Relaxed structures: TaNb2C3

One point defect at a time was put into TaNb2C3: Nb vacancy (site 1 of 3); Nb vacancy (site 3 of 3). The perfect cell has 36 atoms. Its lattice was held, and the atoms relaxed.

TaNb2C3 (C2/m), relaxed in r2SCAN:
{"group": "C2/m", "cell": {"a": 5.481, "b": 9.493, "c": 5.482, "beta": 109.43}, "sites": [["C", "4i", 0.2466, 0.5, 0.2471], ["C", "8j", 0.2499, 0.3319, 0.753], ["Nb", "2a", 0, 0, 0], ["Nb", "2d", 0, 0.5, 0.5], ["Nb", "4h", 0, 0.1655, 0.5], ["Ta", "4g", 0, 0.3337, 0]]}

TaNb2C3 (C2/m), relaxed in PBEsol:
{"group": "C2/m", "cell": {"a": 5.446, "b": 9.431, "c": 5.446, "beta": 109.44}, "sites": [["C", "4i", 0.2474, 0.5, 0.2478], ["C", "8j", 0.2499, 0.3322, 0.7523], ["Nb", "2a", 0, 0, 0], ["Nb", "2d", 0, 0.5, 0.5], ["Nb", "4h", 0, 0.1657, 0.5], ["Ta", "4g", 0, 0.3336, 0]]}

TaNb2C3 (C2/m), relaxed in r2SCAN+SOC:
{"group": "C2/m", "cell": {"a": 5.48, "b": 9.491, "c": 5.481, "beta": 109.43}, "sites": [["C", "4i", 0.2464, 0.5, 0.247], ["C", "8j", 0.2499, 0.3318, 0.7531], ["Nb", "2a", 0, 0, 0], ["Nb", "2d", 0, 0.5, 0.5], ["Nb", "4h", 0, 0.1655, 0.5], ["Ta", "4g", 0, 0.3337, 0]]}

A neutral Nb vacancy (site 1 of 3) in TaNb2C3 (C2/m), 36-atom cell, relaxed in r2SCAN:
{"group": "C2/m", "cell": {"a": 10.501, "b": 9.493, "c": 8.949, "beta": 115.24}, "sites": [["C", "4i", 0.0049, 0, 0.2548], ["C", "4i", 0.1653, 0.5, 0.0821], ["C", "4i", 0.1672, 0.5, 0.5832], ["C", "8j", 0.0016, 0.3328, 0.2494], ["C", "8j", 0.1666, 0.1671, 0.5826], ["C", "8j", 0.1693, 0.171, 0.0861], ["Nb", "2c", 0, 0, 0.5], ["Nb", "4h", 0, 0.3317, 0.5], ["Nb", "4i", 0.1684, 0.5, 0.3308], ["Nb", "4i", 0.1743, 0.5, 0.8394], ["Nb", "8j", 0.1587, 0.1601, 0.8378], ["Ta", "4g", 0, 0.3268, 0], ["Ta", "8j", 0.1661, 0.164, 0.3253]]}

A neutral Nb vacancy (site 1 of 3) in TaNb2C3 (C2/m), 36-atom cell, relaxed in PBEsol:
{"group": "C2/m", "cell": {"a": 10.432, "b": 9.431, "c": 8.892, "beta": 115.23}, "sites": [["C", "4i", 0.004, 0, 0.2529], ["C", "4i", 0.1659, 0.5, 0.0823], ["C", "4i", 0.1671, 0.5, 0.5833], ["C", "8j", 0.001, 0.3329, 0.2494], ["C", "8j", 0.1666, 0.1669, 0.5829], ["C", "8j", 0.1686, 0.1699, 0.0853], ["Nb", "2c", 0, 0, 0.5], ["Nb", "4h", 0, 0.3323, 0.5], ["Nb", "4i", 0.1677, 0.5, 0.3316], ["Nb", "4i", 0.1729, 0.5, 0.8378], ["Nb", "8j", 0.1599, 0.1609, 0.8368], ["Ta", "4g", 0, 0.3281, 0], ["Ta", "8j", 0.1661, 0.1646, 0.327]]}

A neutral Nb vacancy (site 1 of 3) in TaNb2C3 (C2/m), 36-atom cell, relaxed in r2SCAN+SOC:
{"group": "C2/m", "cell": {"a": 10.5, "b": 9.491, "c": 8.947, "beta": 115.24}, "sites": [["C", "4i", 0.005, 0, 0.2548], ["C", "4i", 0.1653, 0.5, 0.0821], ["C", "4i", 0.1672, 0.5, 0.5832], ["C", "8j", 0.0016, 0.3328, 0.2494], ["C", "8j", 0.1666, 0.1671, 0.5826], ["C", "8j", 0.1693, 0.171, 0.0861], ["Nb", "2c", 0, 0, 0.5], ["Nb", "4h", 0, 0.3317, 0.5], ["Nb", "4i", 0.1684, 0.5, 0.3307], ["Nb", "4i", 0.1744, 0.5, 0.8394], ["Nb", "8j", 0.1586, 0.16, 0.8377], ["Ta", "4g", 0, 0.3267, 0], ["Ta", "8j", 0.1661, 0.164, 0.3253]]}

A neutral Nb vacancy (site 3 of 3) in TaNb2C3 (C2/m), 36-atom cell, relaxed in r2SCAN:
35
Lattice="-0.9104 -4.7464 -5.171 -0.9104 4.7464 -5.171 7.3104 0 -5.1614" pbc="T T T"
C 0.038 -0.029 -11.595
C 5.495 0.005 -11.618
C 2.751 1.592 -11.607
C 5.476 3.149 -11.617
Nb 3.66 -0.017 -10.336
Ta 0.905 -1.635 -10.232
C 4.58 -1.6 -9.067
C 1.824 0.005 -9.053
C 4.568 1.592 -9.064
C 1.843 3.149 -9.054
C 1.872 -3.154 -9.046
Nb 5.505 -3.169 -7.77
Nb 0.004 -0.067 -7.755
Nb 5.554 0.025 -7.789
Nb 5.546 3.144 -7.785
Nb 2.676 -4.722 -7.711
Nb 2.684 -1.603 -7.716
Nb 2.724 1.577 -7.73
C 6.358 1.593 -6.455
C 0.932 -1.561 -6.426
C 3.667 0.007 -6.436
C 0.913 1.593 -6.446
C 3.65 3.147 -6.434
Ta -0.896 -1.635 -5.278
Ta 1.775 -3.164 -5.218
Ta 4.57 -1.568 -5.165
Ta 4.57 1.579 -5.165
Nb 1.813 0.051 -5.055
Ta -0.856 1.582 -5.121
C 0.006 -3.153 -3.892
C -0.029 -0.029 -3.914
C 5.474 0.007 -3.894
C -0.013 3.186 -3.913
Nb 0.915 -1.501 -2.584
Nb 0.017 0.051 -0.113

A neutral Nb vacancy (site 3 of 3) in TaNb2C3 (C2/m), 36-atom cell, relaxed in PBEsol:
35
Lattice="-0.9045 -4.7157 -5.137 -0.9045 4.7157 -5.137 7.2644 0 -5.1277" pbc="T T T"
Nb 4.559 1.566 -12.848
C 0.03 -0.023 -11.53
C 5.461 0.004 -11.542
C 2.733 1.58 -11.536
C 5.447 3.133 -11.541
Nb 3.637 -0.014 -10.268
Ta 0.901 -1.618 -10.183
C 1.847 -3.136 -8.979
C 4.551 -1.587 -9.003
C 1.813 0.004 -8.994
C 4.541 1.58 -9
C 1.827 3.133 -8.994
Nb 2.676 -4.696 -7.671
Nb 2.681 -1.586 -7.674
Nb 0.005 -0.05 -7.704
Nb 5.503 0.019 -7.728
Nb 2.715 1.566 -7.688
Nb 5.497 3.13 -7.725
C 0.922 -1.556 -6.395
C 3.641 0.006 -6.398
C 0.908 1.581 -6.406
C 6.332 1.58 -6.42
C 3.627 3.129 -6.396
Ta 1.776 -3.144 -5.178
Ta -0.892 -1.618 -5.225
Ta 4.541 -1.56 -5.131
Ta -0.862 1.572 -5.093
Ta 4.541 1.569 -5.131
Nb 1.807 0.046 -5.044
C 0.006 -3.135 -3.865
C -0.021 -0.023 -3.878
C 5.442 0.006 -3.864
C -0.008 3.16 -3.876
Nb 0.909 -1.51 -2.567
Nb 0.012 0.046 -0.09

A neutral Nb vacancy (site 3 of 3) in TaNb2C3 (C2/m), 36-atom cell, relaxed in r2SCAN+SOC:
35
Lattice="-0.9105 -4.7457 -5.1703 -0.9105 4.7457 -5.1703 7.3092 0 -5.1604" pbc="T T T"
C 0.038 -0.028 -11.593
C 5.494 0.005 -11.615
C 2.75 1.592 -11.605
C 5.475 3.148 -11.615
Nb 3.659 -0.016 -10.334
Ta 0.905 -1.635 -10.231
C 4.58 -1.6 -9.066
C 1.823 0.005 -9.053
C 4.567 1.592 -9.063
C 1.843 3.148 -9.053
C 1.871 -3.153 -9.045
Nb 5.505 -3.169 -7.769
Nb 0.004 -0.068 -7.754
Nb 5.553 0.025 -7.787
Nb 5.545 3.143 -7.784
Nb 2.676 -4.721 -7.71
Nb 2.683 -1.602 -7.714
Nb 2.723 1.577 -7.729
C 6.357 1.593 -6.453
C 0.931 -1.561 -6.425
C 3.666 0.007 -6.434
C 0.913 1.593 -6.445
C 3.649 3.146 -6.432
Ta -0.897 -1.635 -5.277
Ta 1.774 -3.164 -5.217
Ta 4.569 -1.568 -5.164
Ta 4.569 1.578 -5.164
Nb 1.813 0.051 -5.054
Ta -0.855 1.582 -5.121
C 0.006 -3.152 -3.892
C -0.03 -0.028 -3.914
C 5.472 0.007 -3.893
C -0.013 3.184 -3.912
Nb 0.915 -1.5 -2.583
Nb 0.016 0.051 -0.113
